Relaxed structures from a DFT study of I on Te's site in Te (P3121)

They can include metastable forms and reference structures, such as a clean host or a free molecule. Learned potentials proposed many of the starting structures, and made any amorphous part.

A periodic cell (ITe53, charge -1), relaxed in DD-RSH-CAM:
54
Lattice="-13.4167 0 0 -6.7084 -11.6192 0 -6.7084 3.8731 11.8911" pbc="T T T"
Te -13.968 -8.813 0.004
Te -11.794 -4.881 0.029
Te -7.341 -4.895 0.016
Te -9.471 -1.042 0.021
Te -16.704 -7.685 1.94
Te -14.548 -3.849 1.914
Te -7.765 -7.755 1.96
Te -12.19 -7.731 1.978
Te -10.02 -3.86 2.028
Te -5.537 -3.857 1.986
Te -7.566 0.027 2.019
Te -3.161 -0.032 1.957
I -12.225 0.256 2.337
Te -9.487 -6.755 3.917
Te -18.449 -6.74 3.91
Te -13.94 -6.737 3.926
Te -16.27 -2.846 3.896
Te -4.951 0.991 3.919
Te -11.767 -2.897 4.004
Te -7.263 -2.833 3.956
Te -9.194 1.114 3.998
Te -14.237 1.181 4.206
Te -22.971 -8.886 5.934
Te -13.937 -8.852 5.934
Te -18.447 -8.797 5.934
Te -20.718 -4.916 5.947
Te -16.267 -4.895 5.907
Te -9.465 -0.986 5.948
Te -11.77 -4.972 5.965
Te -18.464 -1.023 5.991
Te -14.118 -0.984 6.006
Te -21.093 -7.774 7.934
Te -16.655 -7.748 7.907
Te -18.928 -3.851 7.927
Te -9.991 -3.86 7.919
Te -14.501 -3.834 7.908
Te -12.204 -7.765 7.966
Te -12.165 0.039 8.037
Te -7.756 0.016 7.977
Te -16.664 0.05 8
Te -9.739 0.938 9.829
Te -14.007 -6.863 9.926
Te -22.822 -6.778 9.905
Te -18.414 -6.755 9.866
Te -20.675 -2.853 9.889
Te -11.812 -2.907 9.858
Te -16.235 -2.822 9.866
Te -18.52 1.106 9.945
Te -14.017 1.071 9.932
Te -7.46 2.568 11.681
Te -11.8 -4.942 11.837
Te -9.679 -1.132 11.841
Te -16.24 -4.938 11.872
Te -11.746 2.796 11.869
